Relaxed structures: ScCuO2

A uniaxial stress strained ScCuO2 along [0001]. Positive strain is tensile. The atoms and the rest of the lattice relaxed, so that the only stress is the imposed one.

ScCuO2 (P63/mmc), -2% uniaxial strain along [0001], relaxed in r2SCAN:
{"group": "P6_3/mmc", "cell": {"a": 3.24, "c": 11.124}, "sites": [["Cu", "2c", "1/3", "2/3", 0.25], ["O", "4f", "1/3", "2/3", 0.0883], ["Sc", "2a", 0, 0, 0]]}

ScCuO2 (P63/mmc), -2% uniaxial strain along [0001], relaxed in PBEsol:
{"group": "P6_3/mmc", "cell": {"a": 3.228, "c": 11.059}, "sites": [["Cu", "2c", "1/3", "2/3", 0.25], ["O", "4f", "1/3", "2/3", 0.0881], ["Sc", "2a", 0, 0, 0]]}

ScCuO2 (P63/mmc), -1% uniaxial strain along [0001], relaxed in r2SCAN:
{"group": "P6_3/mmc", "cell": {"a": 3.228, "c": 11.238}, "sites": [["Cu", "2c", "1/3", "2/3", 0.25], ["O", "4f", "1/3", "2/3", 0.0889], ["Sc", "2a", 0, 0, 0]]}

ScCuO2 (P63/mmc), -1% uniaxial strain along [0001], relaxed in PBEsol:
{"group": "P6_3/mmc", "cell": {"a": 3.215, "c": 11.171}, "sites": [["Cu", "2c", "1/3", "2/3", 0.25], ["O", "4f", "1/3", "2/3", 0.0888], ["Sc", "2a", 0, 0, 0]]}

ScCuO2 (P63/mmc), +1% uniaxial strain along [0001], relaxed in r2SCAN:
{"group": "P6_3/mmc", "cell": {"a": 3.205, "c": 11.465}, "sites": [["Cu", "2c", "1/3", "2/3", 0.25], ["O", "4f", "1/3", "2/3", 0.0901], ["Sc", "2a", 0, 0, 0]]}

ScCuO2 (P63/mmc), +1% uniaxial strain along [0001], relaxed in PBEsol:
{"group": "P6_3/mmc", "cell": {"a": 3.191, "c": 11.397}, "sites": [["Cu", "2c", "1/3", "2/3", 0.25], ["O", "4f", "1/3", "2/3", 0.0901], ["Sc", "2a", 0, 0, 0]]}

ScCuO2 (P63/mmc), +2% uniaxial strain along [0001], relaxed in r2SCAN:
{"group": "P6_3/mmc", "cell": {"a": 3.195, "c": 11.578}, "sites": [["Cu", "2c", "1/3", "2/3", 0.25], ["O", "4f", "1/3", "2/3", 0.0906], ["Sc", "2a", 0, 0, 0]]}

ScCuO2 (P63/mmc), +2% uniaxial strain along [0001], relaxed in PBEsol:
{"group": "P6_3/mmc", "cell": {"a": 3.18, "c": 11.51}, "sites": [["Cu", "2c", "1/3", "2/3", 0.25], ["O", "4f", "1/3", "2/3", 0.0906], ["Sc", "2a", 0, 0, 0]]}

ScCuO2 (P63/mmc), +2% uniaxial strain along [0001], other dimensions held, relaxed in r2SCAN:
{"group": "P6_3/mmc", "cell": {"a": 3.216, "c": 11.578}, "sites": [["Cu", "2c", "1/3", "2/3", 0.25], ["O", "4f", "1/3", "2/3", 0.0902], ["Sc", "2a", 0, 0, 0]]}

ScCuO2 (P63/mmc), +2% uniaxial strain along [0001], other dimensions held, relaxed in PBEsol:
{"group": "P6_3/mmc", "cell": {"a": 3.203, "c": 11.51}, "sites": [["Cu", "2c", "1/3", "2/3", 0.25], ["O", "4f", "1/3", "2/3", 0.0903], ["Sc", "2a", 0, 0, 0]]}
